Magnetic moments of Li6CuVF12 (R-3)

The starting structure is that of Li3CuF6 (R-3), with the Cu on one of its sites replaced by V.

VASP relaxed the atoms and the lattice in PBE+U, with PBE PAW potentials (Li_sv, F, V_pv, Cu), a 520 eV cutoff, Gaussian smearing of 0.05 eV, U = 3.25 eV on V d and 4×4×4 k-points along the computed cell's own vectors. r2SCAN was run once at that geometry, with no U, from the same starting spins. The spins are collinear and spin–orbit coupling is left out, so no moment has an orbital part. An atom's moment is the part within a sphere round it, so the atoms' moments needn't add up to the cell's. In a test, such moments on V to Ni lay typically 0.2 to 0.4 μB from measured ordered moments. In a test, a search of spin orders like the one below ended with antiparallel spins for three in four known antiferromagnets, and with parallel ones for seven in eight ferromagnets.

Computing times, on virtual CPUs of a shared Intel Xeon server
Method | k-points | Work | Runs | Total CPU time
PBE+U (VASP) | 4×4×4 | 1 cell of 20 atoms, relaxed | 12 | 4.2 h
r2SCAN (VASP) | 4×4×4 | 1 cell of 20 atoms, fixed geometry | 1 | 1.9 h
A total includes any relaxation, mostly from another method's geometry, and further runs for band edges, spin states, other properties or references, whose cells and meshes can differ.

In a metal, r2SCAN tends to overstate moments. The PBE+U formation energy is against the pure elements, each relaxed by the same method but with no U on V. It includes the fitted corrections of Wang et al. (2021) that the Materials Project uses: −0.462 eV for each F and −1.700 eV for each V. In a test on known compounds, such values lay typically 0.05 eV per atom from measured enthalpies, and over 0.18 in one case of ten. It doesn't show whether the crystal is stable against other compounds.

Property | Method and value
Net spin moment of the 20-atom cell | PBE+U gives 0.00 μB, r2SCAN gives 1.03 μB
Formation energy | PBE+U gives −2.941 eV/atom
Volume | PBE+U gives 10.99 Å³ per atom

In PBE+U the state given has antiparallel spins that cancel, and no gap or one of under 0.1 eV. Its spins started with sizes of 3 μB on V and 1 μB on Cu. The crystal was first relaxed from a start with parallel spins, and one other pattern of signs was then tried at that geometry. That lay 29 meV per atom of Cu or V below the first state, so it was relaxed in its turn and is the one given. The first had parallel spins, with a net moment of 3.07 μB for this cell. An order that wasn't tried may lie lower. The relaxation kept the symmetry of the atoms and their starting spins. Any distortions of under 0.02 Å were then averaged out. r2SCAN reached another spin state than PBE+U did.

The crystal is trigonal, R-3 (No. 148, hexagonal axes), with a = 8.650 Å, c = 10.176 Å. These and the sites are of the conventional cell, and the computed one has 20 atoms.

Element | Site | Position | Spin moment in PBE+U (μB) | Spin moment in r2SCAN (μB)
Li | 18f | 0.4314, 0.1110, 0.0384 | 0.00 | 0.00
F | 18f | 0.1880, 0.1692, 0.1044 | 0.00 | −0.01
F | 18f | 0.0112, 0.1878, 0.3726 | −0.04 | 0.00
V | 3a | 0, 0, 0 | 1.01 | 1.05
Cu | 3b | 0, 0, 1/2 | −0.74 | 0.00